Relaxed structures: Cr2MnO4

In Cr2MnO4, one Mn atom in 4 was replaced by Al or Bi. All runs used one cell of 28 atoms, in which the atoms and the lattice relaxed.

Cr2MnO4 (I41/amd), spin-polarized, relaxed in PBEsol (VASP):
{"group": "I4_1/amd", "origin": 2, "cell": {"a": 5.901, "c": 8.342}, "sites": [["Cr", "8c", 0, 0, 0], ["Mn", "4b", 0, 0.25, 0.375], ["O", "16h", 0, 0.0265, 0.7631]]}

Al substituting for Mn in Cr2MnO4 (I41/amd), 1 in 4, spin-polarized, relaxed in PBEsol (VASP):
{"group": "P-4m2", "cell": {"a": 5.858, "c": 8.321}, "sites": [["Al", "1d", 0, 0, 0.5], ["Cr", "4j", 0, 0.2485, 0.1258], ["Cr", "4k", 0.252, 0.5, 0.3778], ["Mn", "1b", 0.5, 0.5, 0], ["Mn", "2g", 0, 0.5, 0.7514], ["O", "4j", 0, 0.2261, 0.8902], ["O", "4j", 0, 0.2553, 0.3746], ["O", "4k", 0.2239, 0.5, 0.1429], ["O", "4k", 0.276, 0.5, 0.6135]]}

Bi substituting for Mn in Cr2MnO4 (I41/amd), 1 in 4, spin-polarized, relaxed in PBEsol (VASP):
{"group": "P-4m2", "cell": {"a": 5.996, "c": 8.463}, "sites": [["Bi", "1d", 0, 0, 0.5], ["Cr", "4j", 0, 0.2532, 0.1176], ["Cr", "4k", 0.2564, 0.5, 0.3685], ["Mn", "1b", 0.5, 0.5, 0], ["Mn", "2g", 0, 0.5, 0.7477], ["O", "4j", 0, 0.2199, 0.8847], ["O", "4j", 0, 0.2945, 0.3474], ["O", "4k", 0.2233, 0.5, 0.1323], ["O", "4k", 0.2734, 0.5, 0.608]]}
